Relaxed structures: Li2CdGeO4

One point defect at a time was put into Li2CdGeO4: O vacancy (next to 1 Ge); Cd vacancy. The perfect cell has 32 atoms. Its lattice was held, and the atoms relaxed.

A neutral O vacancy (next to 1 Ge) in Li2CdGeO4 (C2221), 32-atom cell, relaxed in PBE (Quantum ESPRESSO):
31
Lattice="7.6864 0 0 0 -8.2006 0 -3.8432 4.1003 -6.53" pbc="T T T"
Ge 2.525 0.049 -6.498
Ge -1.463 3.922 -6.462
O 3.679 -1.328 -6.439
O -0.141 2.673 -6.431
O 1.53 0.077 -5.021
Cd 4.224 2.869 -4.987
Li 3.421 -2.279 -4.865
Cd -0.053 -1.509 -4.915
Li 0.045 1.516 -4.909
O -1.508 0.179 -4.766
O 2.376 -3.926 -4.75
O 0.225 -5.526 -3.373
O 4.021 -1.295 -3.409
Ge 1.363 -4.145 -3.293
Li 2.489 0.089 -3.275
Ge 5.17 0.077 -3.297
O 0.154 -2.817 -3.167
O 4.069 1.49 -3.248
Li -1.209 -4.224 -2.963
O 2.328 -4.265 -1.8
O 6.135 -0.124 -1.809
Cd 3.852 -2.621 -1.688
Li 0.001 -1.591 -1.667
Cd 0.089 -6.797 -1.584
Li 3.778 -5.714 -1.612
O 1.56 -0.255 -1.567
O 5.358 -4.267 -1.43
O 3.476 -6.923 -0.075
O 7.479 -2.671 -0.084
Li 1.369 -4.071 -0.012
Li 5.147 -0.064 -0.027

A neutral Cd vacancy in Li2CdGeO4 (C2221), 32-atom cell, spin-polarized, relaxed in PBE (Quantum ESPRESSO):
{"group": "C2", "cell": {"a": 15.154, "b": 8.201, "c": 7.686, "beta": 120.48}, "sites": [["Cd", "2a", 0, 0.9263, 0], ["Cd", "4c", 0.25, 0.3033, 0.2495], ["Ge", "4c", 0.126, 0.1192, 0.4499], ["Ge", "4c", 0.1286, 0.6259, 0.9594], ["Li", "2a", 0, 0.311, 0], ["Li", "2b", 0, 0.8091, 0.5], ["Li", "4c", 0.1208, 0.1262, 0.7978], ["Li", "4c", 0.1227, 0.6177, 0.3081], ["Li", "4c", 0.2424, 0.446, 0.7426], ["O", "4c", 0.0138, 0.6826, 0.7388], ["O", "4c", 0.014, 0.1352, 0.2067], ["O", "4c", 0.1152, 0.4568, 0.0904], ["O", "4c", 0.1161, 0.9566, 0.5932], ["O", "4c", 0.1385, 0.2868, 0.6112], ["O", "4c", 0.1466, 0.7905, 0.1318], ["O", "4c", 0.2395, 0.1023, 0.4355], ["O", "4c", 0.2398, 0.6042, 0.9392]]}
